Computed properties of CoNiInSb (Pmma)

The starting structure is that of NiSi (Pnma), with Si replaced by equal parts of In and Sb and half of the Ni replaced by Co in one ordered arrangement.

Structure relaxed by PBEsol in the program VASP. Also run on that structure: the hybrid HSE06 (our DFT code) and rMS-RPBEl (VASP). Relaxed separately: the machine-learned potential MACE-MPA-0.

Computing times, on virtual CPUs of a shared AMD EPYC server
Method | k-points | One run
PBEsol (VASP) | 9×5×7 | not given
rMS-RPBEl (VASP) | 9×5×7 | not given
r2SCAN (GPAW) | 9×5×7 | 6.3 min on 8 CPUs
HSE06 (our DFT code) | 7×4×6 | not given
MACE-MPA-0 | n/a | under 1 s on 1 CPU
PBEsol+DMFT (w2dynamics) | 10×8×6 | not given
One run is the wall time to compute the 8-atom cell from scratch, at fixed geometry with those k-points, plus any analysis of its bands, orbitals and charges, which differs between methods. DMFT's k-points and times are for primitive cells, which can have fewer atoms, and one run covers its bands and all the iterations of its loop.

HSE06 tends to make a metal's bands too wide and its moments too large, so a GGA is often nearer to measurement. rMS-RPBEl is a regularised meta-GGA “made simple”, meant for molecules on metals. The density of states is a broadened average over interpolated bands, and can be 20% or more from the value at the Fermi level itself. Bulk CoNiInSb was computed with parallel spins. At its relaxed geometry under PBEsol, one antiparallel start ends within 15 meV per magnetic atom, so the true order is left open.

Formation energy (eV/atom): PBEsol gives −0.097, MACE-MPA-0 gives −0.038
Spin moment per atom (μB): PBEsol gives 0.16, HSE06 gives 0.36, rMS-RPBEl gives 0.23
Volume per atom (Å³): PBEsol gives 16.72, MACE-MPA-0 gives 17.47
Bulk modulus (GPa): MACE-MPA-0 gives 104
Density of states at E_F (states/eV per atom): PBEsol gives 0.75, HSE06 gives 0.32, rMS-RPBEl gives 0.57
Shear modulus (GPa): MACE-MPA-0 gives 36
Debye temperature from elasticity (K): MACE-MPA-0 gives 267
Highest phonon at Γ (cm⁻¹): MACE-MPA-0 gives 228

It has no band gap in PBEsol. It has none in HSE06 either. Dynamical mean-field theory (PBEsol+DMFT in w2dynamics; U = 7.3 eV and J = 0.88 eV on Co d; U = 8.5 eV and J = 0.93 eV on Ni d; a static U of 2 eV on Sb p) describes the paramagnet at 600 K. Such results depend on U and J, and some true Mott insulators stay metals. The paramagnet is a Fermi liquid. It has a mass enhancement of 1.8 and no large unscreened d moment.

At 0 K, PBEsol in our DFT code finds no imaginary vibration at the zone centre.

The crystal is orthorhombic (Pmma). Its primitive cell in POSCAR format:
CoNiInSb
1.0
0 3.9492 0
6.7955 0 0
0 0 -4.9856
Co Ni In Sb
2 2 2 2
Direct
0 0 0.5
0 0 0
0.5 0.5 0.5
0.5 0.5 0
0.5 0.1632 0.75
0.5 0.8368 0.25
0 0.3279 0.25
0 0.6721 0.75